Relaxed structures: TiSe2

Biaxial strain was applied to TiSe2 in the (0001) plane. Positive strain is tensile. The atoms and the rest of the lattice relaxed, so that the only stress is the imposed one.

TiSe2 (P-3m1), -1% biaxial strain in the (0001) plane, relaxed in PBE+D3(BJ) (VASP):
{"group": "P-3m1", "cell": {"a": 3.447, "c": 5.889}, "sites": [["Se", "2d", "1/3", "2/3", 0.2665], ["Ti", "1a", 0, 0, 0]]}

TiSe2 (P-3m1), -0.5% biaxial strain in the (0001) plane, relaxed in PBE+D3(BJ) (VASP):
{"group": "P-3m1", "cell": {"a": 3.464, "c": 5.873}, "sites": [["Se", "2d", "1/3", "2/3", 0.2659], ["Ti", "1a", 0, 0, 0]]}

TiSe2 (P-3m1), +0.5% biaxial strain in the (0001) plane, relaxed in PBE+D3(BJ) (VASP):
{"group": "P-3m1", "cell": {"a": 3.499, "c": 5.842}, "sites": [["Se", "2d", "1/3", "2/3", 0.2648], ["Ti", "1a", 0, 0, 0]]}

TiSe2 (P-3m1), +1% biaxial strain in the (0001) plane, other dimensions held, relaxed in PBE+D3(BJ) (VASP):
{"group": "P-3m1", "cell": {"a": 3.516, "c": 5.857}, "sites": [["Se", "2d", "1/3", "2/3", 0.2632], ["Ti", "1a", 0, 0, 0]]}
